Computed properties of Ca2AuInO4 (P4/mmm)

This crystal was built from Ca2AuGaO4 (P4/mmm; itself made from SrFeO2 by substitution) by replacing Ga by In.

The geometry is from PBE (VASP, 520 eV cutoff) under symmetry constraints. Values from the machine-learned potential MACE-MPA-0 follow a separate relaxation.

Computing times, on virtual CPUs of a shared server
Method | k-points | One run
PBE (VASP) | 10×10×6 | 4.4 min on 2 CPUs
LAK (VASP) | 10×10×6 | 9.5 min on 6 CPUs
MACE-MPA-0 | n/a | under 1 s on 1 CPU
One run is the wall time to compute the 8-atom cell from scratch, at fixed geometry with those k-points, plus any analysis of its bands, orbitals and charges, which differs between methods.

A machine-learned potential finds that this structure, once disturbed, distorts and gains at least 298 meV per atom. The density of states is a broadened average over interpolated bands, and can be 20% or more from the value at the Fermi level itself.

The crystal is tetragonal (P4/mmm). Its primitive cell in extended XYZ format, in Å:
8
Lattice="4.2873 0 0 0 4.2873 0 0 0 6.4012" pbc="T T T"
O 2.144 0 0
O 0 2.144 0
O 2.144 0 3.201
O 0 2.144 3.201
Ca 2.144 2.144 1.536
Ca 2.144 2.144 4.865
In 0 0 3.201
Au 0 0 0

Property | Method and value
Formation energy (eV/atom) | PBE gives −1.611, MACE-MPA-0 gives −1.747
Volume per atom (Å³) | PBE gives 14.71, MACE-MPA-0 gives 14.49
Density of states at E_F (states/eV per atom) | PBE gives 0.15

It has no band gap in PBE.

At 0 K, MACE-MPA-0 finds it unstable, with imaginary vibration at the zone centre (down to 132i cm⁻¹).